Relaxed structures: Mg3ZrPt2

Films of Mg3ZrPt2 with (110) faces were cut to different thicknesses. Each has the bulk's composition, and bare surfaces. Indices refer to the conventional cell of the ordered crystal (Pmc21). The in-plane lattice was held at the bulk's, and all atoms relaxed.

Mg3ZrPt2 (Pmc21), relaxed in PBEsol:
{"group": "Pmc2_1", "cell": {"a": 4.184, "b": 8.164, "c": 6.46}, "sites": [["Mg", "2a", 0, 0.083, 0.002], ["Mg", "2a", 0, 0.2944, 0.5996], ["Mg", "2b", 0.5, 0.1893, 0.3153], ["Pt", "2a", 0, 0.3957, 0.2053], ["Pt", "2b", 0.5, 0.1282, 0.7249], ["Zr", "2b", 0.5, 0.4203, 0.9261]]}

The (110) surface of Mg3ZrPt2 (Pmc21), 3.7 Å film, relaxed in r2SCAN:
12
Lattice="6.5408 0 0 0 9.1777 0 0 0 15.9468" pbc="T T F"
Mg 2.683 7.63 6.568
Mg 0.299 4.152 6.802
Pt 4.561 0.439 6.916
Zr 5.856 7.416 7.023
Pt 4.401 5.292 7.132
Mg 3.609 2.791 7.802
Mg 0.338 1.027 8.145
Pt 1.13 7.704 8.815
Zr 2.586 5.58 8.924
Pt 1.29 3.379 9.031
Mg 3.57 8.843 9.144
Mg 5.953 5.365 9.378

The (110) surface of Mg3ZrPt2 (Pmc21), 3.7 Å film, relaxed in PBEsol:
12
Lattice="6.4598 0 0 0 9.1733 0 0 0 15.9468" pbc="T T F"
Mg 2.585 7.638 6.576
Mg 0.385 4.287 6.735
Pt 4.463 0.411 6.961
Pt 4.285 5.292 7.05
Zr 5.758 7.406 7.065
Mg 3.668 2.784 7.948
Mg 0.438 1.032 7.998
Zr 2.528 5.583 8.882
Pt 1.055 7.697 8.897
Pt 1.233 3.405 8.985
Mg 3.615 8.702 9.212
Mg 5.815 5.351 9.371

The (110) surface of Mg3ZrPt2 (Pmc21), 7.4 Å film, relaxed in r2SCAN:
24
Lattice="6.5408 0 0 0 9.1777 0 0 0 19.67" pbc="T T F"
Mg 2.65 7.747 6.464
Pt 4.778 0.158 6.7
Pt 4.393 5.261 6.736
Mg 0.627 4.51 6.753
Mg 3.401 2.623 7.664
Zr 5.784 7.231 7.838
Mg 0.08 1.36 8.227
Zr 2.753 5.777 8.669
Mg 5.361 4.24 9.046
Mg 3.735 9.104 8.991
Pt 1.373 8.106 9.249
Pt 1.342 3.626 9.254
Pt 4.612 2.1 10.416
Pt 4.643 6.798 10.421
Mg 2.091 1.486 10.624
Mg 0.465 5.8 10.679
Zr 6.023 9.127 11.001
Mg 3.35 4.367 11.443
Zr 2.514 7.673 11.832
Mg 0.131 3.104 12.006
Pt 1.122 0.465 12.934
Mg 3.897 1.217 12.917
Pt 1.507 5.569 12.97
Mg 5.921 7.158 13.206

The (110) surface of Mg3ZrPt2 (Pmc21), 7.4 Å film, relaxed in PBEsol:
24
Lattice="6.4598 0 0 0 9.1733 0 0 0 19.67" pbc="T T F"
Mg 2.584 7.752 6.472
Pt 4.748 0.127 6.688
Mg 0.629 4.513 6.74
Pt 4.31 5.265 6.729
Mg 3.369 2.617 7.617
Zr 5.716 7.207 7.843
Mg 0.093 1.35 8.229
Zr 2.701 5.784 8.664
Mg 5.288 4.247 9.035
Mg 3.696 9.114 8.978
Pt 1.346 3.623 9.263
Pt 1.346 8.101 9.284
Pt 4.576 2.101 10.407
Pt 4.576 6.796 10.386
Mg 2.058 1.477 10.635
Mg 0.466 5.783 10.692
Zr 5.931 9.113 11.006
Mg 3.323 4.374 11.441
Zr 2.486 7.69 11.827
Mg 0.139 3.107 12.053
Pt 1.08 0.459 12.941
Mg 3.859 1.211 12.93
Pt 1.518 5.596 12.982
Mg 5.814 7.145 13.198

The (110) surface of Mg3ZrPt2 (Pmc21), 11.2 Å film, relaxed in r2SCAN:
36
Lattice="6.5408 0 0 0 9.1777 0 0 0 23.3931" pbc="T T F"
Pt 4.771 0.068 6.711
Mg 0.655 4.298 6.695
Pt 4.558 4.994 6.696
Mg 2.162 8.526 6.698
Mg 3.435 2.502 7.705
Zr 5.864 7.11 7.726
Mg 6.536 1.295 8.308
Zr 2.789 5.859 8.431
Mg 5.388 4.223 9.112
Mg 3.859 8.957 9.087
Pt 1.431 3.727 9.195
Pt 1.324 8.166 9.29
Pt 4.731 1.931 10.315
Pt 4.647 6.691 10.251
Mg 2.062 1.496 10.525
Mg 0.646 5.943 10.599
Mg 3.277 4.402 11.372
Zr 6.09 8.993 11.358
Mg 0.007 3.233 12.021
Zr 2.82 7.82 12.035
Mg 3.917 1.693 12.794
Mg 5.332 6.139 12.868
Pt 1.377 0.945 13.143
Pt 1.46 5.704 13.078
Pt 4.595 8.647 14.103
Pt 4.702 3.908 14.199
Mg 2.118 3.412 14.281
Mg 0.588 7.856 14.306
Zr 6.059 1.776 14.962
Mg 3.265 6.34 15.085
Zr 2.594 0.525 15.667
Mg 0.164 5.133 15.688
Pt 1.288 2.641 16.698
Mg 3.926 3.338 16.698
Pt 1.501 7.567 16.682
Mg 5.432 8.287 16.695

The (110) surface of Mg3ZrPt2 (Pmc21), 11.2 Å film, relaxed in PBEsol:
36
Lattice="6.4598 0 0 0 9.1733 0 0 0 23.3931" pbc="T T F"
Pt 4.738 0.038 6.708
Mg 0.662 4.329 6.688
Pt 4.464 5.028 6.699
Mg 2.133 8.453 6.684
Mg 3.406 2.495 7.675
Zr 5.791 7.093 7.752
Mg 0.016 1.294 8.296
Zr 2.737 5.875 8.45
Mg 5.31 4.23 9.103
Mg 3.817 8.962 9.084
Pt 1.428 3.723 9.199
Pt 1.3 8.162 9.327
Pt 4.69 1.936 10.309
Pt 4.58 6.698 10.258
Mg 2.026 1.49 10.526
Mg 0.639 5.927 10.613
Mg 3.241 4.394 11.365
Zr 5.994 8.978 11.369
Mg 0.011 3.238 12.028
Zr 2.764 7.827 12.024
Mg 3.869 1.704 12.78
Mg 5.256 6.142 12.867
Pt 1.35 0.934 13.135
Pt 1.46 5.695 13.084
Pt 4.53 8.643 14.066
Pt 4.658 3.909 14.195
Mg 2.08 3.401 14.29
Mg 0.587 7.842 14.309
Zr 5.967 1.757 14.943
Mg 3.246 6.337 15.097
Zr 2.561 0.539 15.642
Mg 0.176 5.136 15.718
Pt 1.234 2.603 16.694
Mg 3.892 3.302 16.705
Pt 1.508 7.594 16.685
Mg 5.363 8.351 16.709
